Relaxed structures: Cd3Zn2SSe4

In Cd3Zn2SSe4, every Zn atom was replaced by Be, Mg or Hg. Each began in the structure of Cd3Zn2SSe4, and the atoms and the lattice relaxed within its symmetry.

Cd3Zn2SSe4 (R3m), relaxed in vdW-DF3-opt1 (Quantum ESPRESSO):
{"group": "R3m", "cell": {"a": 4.14, "c": 51.219}, "sites": [["Cd", "3a", 0, 0, 0.002], ["Cd", "3a", 0, 0, 0.1979], ["Cd", "3a", 0, 0, 0.5972], ["S", "3a", 0, 0, 0.548], ["Se", "3a", 0, 0, 0.1463], ["Se", "3a", 0, 0, 0.3555], ["Se", "3a", 0, 0, 0.7507], ["Se", "3a", 0, 0, 0.9508], ["Zn", "3a", 0, 0, 0.4031], ["Zn", "3a", 0, 0, 0.7986]]}

Cd3Zn2SSe4 (R3m), relaxed in LDA+U (VASP):
{"group": "R3m", "cell": {"a": 4.064, "c": 50.341}, "sites": [["Cd", "3a", 0, 0, 0.0024], ["Cd", "3a", 0, 0, 0.1972], ["Cd", "3a", 0, 0, 0.5971], ["S", "3a", 0, 0, 0.5477], ["Se", "3a", 0, 0, 0.1455], ["Se", "3a", 0, 0, 0.3564], ["Se", "3a", 0, 0, 0.7508], ["Se", "3a", 0, 0, 0.9511], ["Zn", "3a", 0, 0, 0.4036], ["Zn", "3a", 0, 0, 0.7982]]}

Cd3Zn2SSe4 (R3m), relaxed in r2SCAN+rVV10+SOC (our DFT code):
{"group": "R3m", "cell": {"a": 4.133, "c": 51.194}, "sites": [["Cd", "3a", 0, 0, 0.4028], ["Cd", "3a", 0, 0, 0.8021], ["Cd", "3a", 0, 0, 0.998], ["S", "3a", 0, 0, 0.452], ["Se", "3a", 0, 0, 0.0491], ["Se", "3a", 0, 0, 0.2493], ["Se", "3a", 0, 0, 0.6445], ["Se", "3a", 0, 0, 0.8537], ["Zn", "3a", 0, 0, 0.2015], ["Zn", "3a", 0, 0, 0.5969]]}

Cd3Zn2SSe4 (R3m), relaxed in HISS (our DFT code):
{"group": "R3m", "cell": {"a": 4.147, "c": 51.211}, "sites": [["Cd", "3a", 0, 0, 0.4026], ["Cd", "3a", 0, 0, 0.8018], ["Cd", "3a", 0, 0, 0.998], ["S", "3a", 0, 0, 0.4519], ["Se", "3a", 0, 0, 0.0493], ["Se", "3a", 0, 0, 0.2493], ["Se", "3a", 0, 0, 0.645], ["Se", "3a", 0, 0, 0.8534], ["Zn", "3a", 0, 0, 0.2015], ["Zn", "3a", 0, 0, 0.5972]]}

Cd3Be2SSe4 (R3m), relaxed in vdW-DF3-opt1 (Quantum ESPRESSO):
{"group": "R3m", "cell": {"a": 3.979, "c": 50.404}, "sites": [["Be", "3a", 0, 0, 0.4051], ["Be", "3a", 0, 0, 0.7953], ["Cd", "3a", 0, 0, 0.0048], ["Cd", "3a", 0, 0, 0.1935], ["Cd", "3a", 0, 0, 0.5964], ["S", "3a", 0, 0, 0.547], ["Se", "3a", 0, 0, 0.1414], ["Se", "3a", 0, 0, 0.3616], ["Se", "3a", 0, 0, 0.7514], ["Se", "3a", 0, 0, 0.9534]]}

Cd3Be2SSe4 (R3m), relaxed in r2SCAN+rVV10+SOC (our DFT code):
{"group": "R3m", "cell": {"a": 3.974, "c": 50.392}, "sites": [["Be", "3a", 0, 0, 0.4049], ["Be", "3a", 0, 0, 0.7953], ["Cd", "3a", 0, 0, 0.0048], ["Cd", "3a", 0, 0, 0.1936], ["Cd", "3a", 0, 0, 0.5964], ["S", "3a", 0, 0, 0.5471], ["Se", "3a", 0, 0, 0.1416], ["Se", "3a", 0, 0, 0.3615], ["Se", "3a", 0, 0, 0.7514], ["Se", "3a", 0, 0, 0.9535]]}

Cd3Be2SSe4 (R3m), relaxed in HSE06 (our DFT code):
{"group": "R3m", "cell": {"a": 4.001, "c": 50.428}, "sites": [["Be", "3a", 0, 0, 0.405], ["Be", "3a", 0, 0, 0.7951], ["Cd", "3a", 0, 0, 0.0051], ["Cd", "3a", 0, 0, 0.1937], ["Cd", "3a", 0, 0, 0.5967], ["S", "3a", 0, 0, 0.547], ["Se", "3a", 0, 0, 0.1414], ["Se", "3a", 0, 0, 0.3614], ["Se", "3a", 0, 0, 0.7513], ["Se", "3a", 0, 0, 0.9534]]}

Cd3Be2SSe4 (R3m), relaxed in HISS (our DFT code):
{"group": "R3m", "cell": {"a": 3.987, "c": 50.178}, "sites": [["Be", "3a", 0, 0, 0.2048], ["Be", "3a", 0, 0, 0.5952], ["Cd", "3a", 0, 0, 0.4033], ["Cd", "3a", 0, 0, 0.8061], ["Cd", "3a", 0, 0, 0.995], ["S", "3a", 0, 0, 0.4529], ["Se", "3a", 0, 0, 0.0467], ["Se", "3a", 0, 0, 0.2487], ["Se", "3a", 0, 0, 0.6388], ["Se", "3a", 0, 0, 0.8583]]}

Cd3Mg2SSe4 (R3m), relaxed in vdW-DF3-opt1 (Quantum ESPRESSO):
{"group": "R3m", "cell": {"a": 4.236, "c": 51.84}, "sites": [["Cd", "3a", 0, 0, 0.0002], ["Cd", "3a", 0, 0, 0.2004], ["Cd", "3a", 0, 0, 0.5976], ["Mg", "3a", 0, 0, 0.4015], ["Mg", "3a", 0, 0, 0.8003], ["S", "3a", 0, 0, 0.5487], ["Se", "3a", 0, 0, 0.1492], ["Se", "3a", 0, 0, 0.352], ["Se", "3a", 0, 0, 0.7507], ["Se", "3a", 0, 0, 0.9493]]}

Cd3Mg2SSe4 (R3m), relaxed in r2SCAN+rVV10+SOC (our DFT code):
{"group": "R3m", "cell": {"a": 4.229, "c": 51.803}, "sites": [["Cd", "3a", 0, 0, 0.0001], ["Cd", "3a", 0, 0, 0.2004], ["Cd", "3a", 0, 0, 0.5976], ["Mg", "3a", 0, 0, 0.4015], ["Mg", "3a", 0, 0, 0.8003], ["S", "3a", 0, 0, 0.5488], ["Se", "3a", 0, 0, 0.1493], ["Se", "3a", 0, 0, 0.352], ["Se", "3a", 0, 0, 0.7507], ["Se", "3a", 0, 0, 0.9493]]}

Cd3Mg2SSe4 (R3m), relaxed in HSE06 (our DFT code):
{"group": "R3m", "cell": {"a": 4.255, "c": 52.095}, "sites": [["Cd", "3a", 0, 0, 0.0003], ["Cd", "3a", 0, 0, 0.2003], ["Cd", "3a", 0, 0, 0.5977], ["Mg", "3a", 0, 0, 0.4015], ["Mg", "3a", 0, 0, 0.8002], ["S", "3a", 0, 0, 0.5488], ["Se", "3a", 0, 0, 0.1492], ["Se", "3a", 0, 0, 0.352], ["Se", "3a", 0, 0, 0.7506], ["Se", "3a", 0, 0, 0.9494]]}

Cd3Mg2SSe4 (R3m), relaxed in HISS (our DFT code):
{"group": "R3m", "cell": {"a": 4.235, "c": 51.861}, "sites": [["Cd", "3a", 0, 0, 0.0001], ["Cd", "3a", 0, 0, 0.2005], ["Cd", "3a", 0, 0, 0.5977], ["Mg", "3a", 0, 0, 0.4013], ["Mg", "3a", 0, 0, 0.8003], ["S", "3a", 0, 0, 0.5489], ["Se", "3a", 0, 0, 0.1494], ["Se", "3a", 0, 0, 0.3518], ["Se", "3a", 0, 0, 0.7507], ["Se", "3a", 0, 0, 0.9493]]}

Cd3Hg2SSe4 (R3m), relaxed in vdW-DF3-opt1 (Quantum ESPRESSO):
{"group": "R3m", "cell": {"a": 4.302, "c": 52.7}, "sites": [["Cd", "3a", 0, 0, 0.0015], ["Cd", "3a", 0, 0, 0.4021], ["Cd", "3a", 0, 0, 0.7972], ["Hg", "3a", 0, 0, 0.1987], ["Hg", "3a", 0, 0, 0.6006], ["S", "3a", 0, 0, 0.4503], ["Se", "3a", 0, 0, 0.0517], ["Se", "3a", 0, 0, 0.2492], ["Se", "3a", 0, 0, 0.6512], ["Se", "3a", 0, 0, 0.8476]]}

Cd3Hg2SSe4 (R3m), relaxed in LDA+U (VASP):
{"group": "R3m", "cell": {"a": 4.242, "c": 51.948}, "sites": [["Cd", "3a", 0, 0, 0.0014], ["Cd", "3a", 0, 0, 0.4021], ["Cd", "3a", 0, 0, 0.7972], ["Hg", "3a", 0, 0, 0.1987], ["Hg", "3a", 0, 0, 0.6005], ["S", "3a", 0, 0, 0.4503], ["Se", "3a", 0, 0, 0.0517], ["Se", "3a", 0, 0, 0.2492], ["Se", "3a", 0, 0, 0.6511], ["Se", "3a", 0, 0, 0.8476]]}

Cd3Hg2SSe4 (R3m), relaxed in r2SCAN+rVV10+SOC (our DFT code):
{"group": "R3m", "cell": {"a": 4.285, "c": 52.445}, "sites": [["Cd", "3a", 0, 0, 0.2025], ["Cd", "3a", 0, 0, 0.5979], ["Cd", "3a", 0, 0, 0.9989], ["Hg", "3a", 0, 0, 0.3998], ["Hg", "3a", 0, 0, 0.8011], ["S", "3a", 0, 0, 0.5496], ["Se", "3a", 0, 0, 0.152], ["Se", "3a", 0, 0, 0.3492], ["Se", "3a", 0, 0, 0.7507], ["Se", "3a", 0, 0, 0.9485]]}

Cd3Hg2SSe4 (R3m), relaxed in HSE06 (our DFT code):
{"group": "R3m", "cell": {"a": 4.318, "c": 52.875}, "sites": [["Cd", "3a", 0, 0, 0.0012], ["Cd", "3a", 0, 0, 0.402], ["Cd", "3a", 0, 0, 0.7976], ["Hg", "3a", 0, 0, 0.1989], ["Hg", "3a", 0, 0, 0.6003], ["S", "3a", 0, 0, 0.4503], ["Se", "3a", 0, 0, 0.0515], ["Se", "3a", 0, 0, 0.2494], ["Se", "3a", 0, 0, 0.6508], ["Se", "3a", 0, 0, 0.848]]}

Cd3Hg2SSe4 (R3m), relaxed in HISS (our DFT code):
{"group": "R3m", "cell": {"a": 4.289, "c": 52.539}, "sites": [["Cd", "3a", 0, 0, 0.2023], ["Cd", "3a", 0, 0, 0.598], ["Cd", "3a", 0, 0, 0.9989], ["Hg", "3a", 0, 0, 0.3997], ["Hg", "3a", 0, 0, 0.801], ["S", "3a", 0, 0, 0.5497], ["Se", "3a", 0, 0, 0.1519], ["Se", "3a", 0, 0, 0.3493], ["Se", "3a", 0, 0, 0.7506], ["Se", "3a", 0, 0, 0.9485]]}
